Monoclinic Fe2PtCu8 from first principles

Fe2PtCu8 was modelled from Co2PtNi8 (C2/m) by replacing Ni by Cu, then replacing Co by Fe.

How was it computed?
We optimised the atoms and lattice with plane-wave r2SCAN in VASP, keeping the symmetry. We then ran PBEsol+SOC (VASP) on the result. For comparison we relaxed it with PBEsol (VASP).

Computing times, on virtual CPUs of a shared Intel Xeon server
Method | k-points | One run
r2SCAN (VASP) | 9×6×9 | not given
PBEsol (VASP) | 9×6×9 | not given
PBEsol+SOC (VASP) | 9×6×9 | not given
TM (VASP) | 9×6×9 | not given
PBEsol+DMFT (w2dynamics) | 10×6×10 | 7.9 min on 16 CPUs
One run is the wall time to compute the 11-atom cell from scratch, at fixed geometry with those k-points, plus any analysis of its bands, orbitals and charges, which differs between methods. DMFT's k-points and times are for primitive cells, which can have fewer atoms, and one run covers its bands and all the iterations of its loop.

r2SCAN tends to overstate a metal's moments. The density of states is a broadened average over interpolated bands, and can be 20% or more from the value at the Fermi level itself. Bulk Fe2PtCu8 was computed with parallel spins. At its relaxed geometry under PBEsol, one antiparallel start ends about 235 meV per magnetic atom higher, and no other order was tried.

What does the calculation predict?
Method | Formation energy (eV/atom) | Spin moment per atom (μB) | Volume per atom (Å³) | Density of states within 0.4 eV of E_F (states/eV per atom)
r2SCAN | 0.024 | 0.55 | 12.05 | 0.47
PBEsol | 0.042 | 0.48 | 11.76 | 0.53
PBEsol+SOC | n/a | 0.50 | n/a | 0.56

It has no band gap in r2SCAN, and the states at the Fermi level are mainly Fe d and Cu d. Dynamical mean-field theory (PBEsol+DMFT in w2dynamics; U = 6.6 eV and J = 0.82 eV on Fe d) describes the paramagnet at 600 K. Such results depend on U and J. The paramagnet is a metal whose carriers scatter strongly off the large moments of Fe, so no mass enhancement is given. It has unscreened d moments of up to 2.4 μB.

What is known of its stability?
At 0 K, the machine-learned potential PET-OMat-S finds no imaginary vibration in a supercell of 22 atoms. In r2SCAN it is unstable against its elements.

Where are the atoms?
The crystal is monoclinic (C2/m). Its primitive cell in POSCAR format:
Fe2PtCu8
1.0
0 3.5777 0
-1.4763 0 5.5679
6.6416 -1.7889 0.0435
Fe Cu Pt
2 8 1
Direct
0.2713 0.3704 0.5425
0.7287 0.6296 0.4575
0.0904 0.4574 0.1808
0.9096 0.5426 0.8192
0.1829 0.9051 0.3659
0.8171 0.0949 0.6341
0.3609 0.8186 0.7218
0.6391 0.1814 0.2782
0.4533 0.2798 0.9067
0.5467 0.7202 0.0933
0 0 0